Relaxed structures: CaBrCl

Biaxial strain was applied to CaBrCl in the (001) plane. Positive strain is tensile. Indices refer to the conventional cell of the ordered crystal (P2/m). The atoms and the rest of the lattice relaxed, so that the only stress is the imposed one.

CaBrCl (P2/m), relaxed in PBEsol (VASP):
{"group": "P2/m", "cell": {"a": 6.525, "b": 4.222, "c": 6.582, "beta": 94.4}, "sites": [["Br", "2n", 0.2075, 0.5, 0.8073], ["Ca", "1a", 0, 0, 0], ["Ca", "1h", 0.5, 0.5, 0.5], ["Cl", "2m", 0.2989, 0, 0.3121]]}

CaBrCl (P2/m), relaxed in PBE+D3(BJ) (SIESTA):
{"group": "P2/m", "cell": {"a": 6.329, "b": 4.238, "c": 6.651, "beta": 94.21}, "sites": [["Br", "2n", 0.2455, 0.5, 0.844], ["Ca", "1a", 0, 0, 0], ["Ca", "1h", 0.5, 0.5, 0.5], ["Cl", "2m", 0.2603, 0, 0.3483]]}

CaBrCl (P2/m), -2.4% biaxial strain in the (001) plane, relaxed in PBEsol (VASP) (doubtful):
{"group": "P2/m", "cell": {"a": 6.369, "b": 4.121, "c": 6.739, "beta": 94.18}, "sites": [["Br", "2n", 0.2375, 0.5, 0.8318], ["Ca", "1a", 0, 0, 0], ["Ca", "1h", 0.5, 0.5, 0.5], ["Cl", "2m", 0.2722, 0, 0.3329]]}

CaBrCl (P2/m), -2.4% biaxial strain in the (001) plane, relaxed in PBE+D3(BJ) (SIESTA):
{"group": "P2/m", "cell": {"a": 6.172, "b": 4.134, "c": 6.868, "beta": 93.99}, "sites": [["Br", "2n", 0.2519, 0.5, 0.8416], ["Ca", "1a", 0, 0, 0], ["Ca", "1h", 0.5, 0.5, 0.5], ["Cl", "2m", 0.2535, 0, 0.3462]]}

CaBrCl (P2/m), -1.2% biaxial strain in the (001) plane, relaxed in PBEsol (VASP):
{"group": "P2/m", "cell": {"a": 6.448, "b": 4.172, "c": 6.649, "beta": 94.29}, "sites": [["Br", "2n", 0.2312, 0.5, 0.8287], ["Ca", "1a", 0, 0, 0], ["Ca", "1h", 0.5, 0.5, 0.5], ["Cl", "2m", 0.2783, 0, 0.3303]]}

CaBrCl (P2/m), -1.2% biaxial strain in the (001) plane, relaxed in PBE+D3(BJ) (SIESTA):
{"group": "P2/m", "cell": {"a": 6.248, "b": 4.185, "c": 6.765, "beta": 94.1}, "sites": [["Br", "2n", 0.2485, 0.5, 0.8426], ["Ca", "1a", 0, 0, 0], ["Ca", "1h", 0.5, 0.5, 0.5], ["Cl", "2m", 0.2572, 0, 0.3468]]}

CaBrCl (P2/m), +1.2% biaxial strain in the (001) plane, relaxed in PBEsol (VASP):
{"group": "P2/m", "cell": {"a": 6.462, "b": 4.273, "c": 6.604, "beta": 94.47}, "sites": [["Br", "2n", 0.1966, 0.5, 0.7983], ["Ca", "1a", 0, 0, 0], ["Ca", "1h", 0.5, 0.5, 0.5], ["Cl", "2m", 0.3087, 0, 0.3043]]}

CaBrCl (P2/m), +1.2% biaxial strain in the (001) plane, relaxed in PBE+D3(BJ) (SIESTA):
{"group": "P2/m", "cell": {"a": 6.4, "b": 4.287, "c": 6.55, "beta": 94.3}, "sites": [["Br", "2n", 0.2429, 0.5, 0.8452], ["Ca", "1a", 0, 0, 0], ["Ca", "1h", 0.5, 0.5, 0.5], ["Cl", "2m", 0.263, 0, 0.3494]]}

CaBrCl (P2/m), +2.4% biaxial strain in the (001) plane, relaxed in PBEsol (VASP):
{"group": "P2/m", "cell": {"a": 6.299, "b": 4.324, "c": 6.683, "beta": 94.34}, "sites": [["Br", "2n", 0.2234, 0.5, 0.8251], ["Ca", "1a", 0, 0, 0], ["Ca", "1h", 0.5, 0.5, 0.5], ["Cl", "2m", 0.2855, 0, 0.327]]}

CaBrCl (P2/m), +2.4% biaxial strain in the (001) plane, relaxed in PBE+D3(BJ) (SIESTA):
{"group": "P2/m", "cell": {"a": 6.386, "b": 4.338, "c": 6.476, "beta": 94.31}, "sites": [["Br", "2n", 0.2413, 0.5, 0.8464], ["Ca", "1a", 0, 0, 0], ["Ca", "1h", 0.5, 0.5, 0.5], ["Cl", "2m", 0.2639, 0, 0.3513]]}

CaBrCl (P2/m), +2.4% biaxial strain in the (001) plane, other dimensions held, relaxed in PBEsol (VASP):
{"group": "P2/m", "cell": {"a": 6.582, "b": 4.324, "c": 6.683, "beta": 94.51}, "sites": [["Br", "2n", 0.2016, 0.5, 0.8057], ["Ca", "1a", 0, 0, 0], ["Ca", "1h", 0.5, 0.5, 0.5], ["Cl", "2m", 0.3044, 0, 0.3101]]}

CaBrCl (P2/m), +2.4% biaxial strain in the (001) plane, other dimensions held, relaxed in PBE+D3(BJ) (SIESTA):
{"group": "P2/m", "cell": {"a": 6.476, "b": 4.338, "c": 6.66, "beta": 94.3}, "sites": [["Br", "2n", 0.1989, 0.5, 0.801], ["Ca", "1a", 0, 0, 0], ["Ca", "1h", 0.5, 0.5, 0.5], ["Cl", "2m", 0.3075, 0, 0.3055]]}
